Relaxed structures: Li3AgCl3Br

A uniaxial stress strained Li3AgCl3Br along [110]. Positive strain is tensile. Indices refer to the conventional cell of the ordered crystal (I4mm). The atoms and the rest of the lattice relaxed, so that the only stress is the imposed one.

Li3AgCl3Br (I4mm), -2% uniaxial strain along [110], relaxed in PBE (doubtful):
{"group": "Fmm2", "cell": {"a": 7.166, "b": 7.302, "c": 12.443}, "sites": [["Ag", "4a", 0, 0, 0.5435], ["Br", "4a", 0, 0, 0.2111], ["Cl", "4a", 0, 0, 0.7549], ["Cl", "8b", 0.25, 0.25, 0.4703], ["Li", "4a", 0, 0, 0.9948], ["Li", "8b", 0.25, 0.25, 0.2775]]}

Li3AgCl3Br (I4mm), -1% uniaxial strain along [110], relaxed in PBE (doubtful):
{"group": "Fmm2", "cell": {"a": 7.24, "b": 7.306, "c": 12.342}, "sites": [["Ag", "4a", 0, 0, 0.5417], ["Br", "4a", 0, 0, 0.2123], ["Cl", "4a", 0, 0, 0.7555], ["Cl", "8b", 0.25, 0.25, 0.4713], ["Li", "4a", 0, 0, 0.9939], ["Li", "8b", 0.25, 0.25, 0.2769]]}

Li3AgCl3Br (I4mm), +1% uniaxial strain along [110], relaxed in PBE (doubtful):
{"group": "Fmm2", "cell": {"a": 7.324, "b": 7.386, "c": 12.102}, "sites": [["Ag", "4a", 0, 0, 0.4627], ["Br", "4a", 0, 0, 0.785], ["Cl", "4a", 0, 0, 0.2428], ["Cl", "8b", 0.25, 0.25, 0.0261], ["Li", "4a", 0, 0, 0.0084], ["Li", "8b", 0.25, 0.25, 0.2244]]}

Li3AgCl3Br (I4mm), +2% uniaxial strain along [110], relaxed in PBE (doubtful):
{"group": "Fmm2", "cell": {"a": 7.343, "b": 7.459, "c": 11.947}, "sites": [["Ag", "4a", 0, 0, 0.4659], ["Br", "4a", 0, 0, 0.7831], ["Cl", "4a", 0, 0, 0.2417], ["Cl", "8b", 0.25, 0.25, 0.0244], ["Li", "4a", 0, 0, 0.0098], ["Li", "8b", 0.25, 0.25, 0.2253]]}

Li3AgCl3Br (I4mm), +2% uniaxial strain along [110], other dimensions held, relaxed in PBE (doubtful):
{"group": "Fmm2", "cell": {"a": 7.313, "b": 7.459, "c": 12.23}, "sites": [["Ag", "4a", 0, 0, 0.4627], ["Br", "4a", 0, 0, 0.7852], ["Cl", "4a", 0, 0, 0.2446], ["Cl", "8b", 0.25, 0.25, 0.0269], ["Li", "4a", 0, 0, 0.0065], ["Li", "8b", 0.25, 0.25, 0.2236]]}
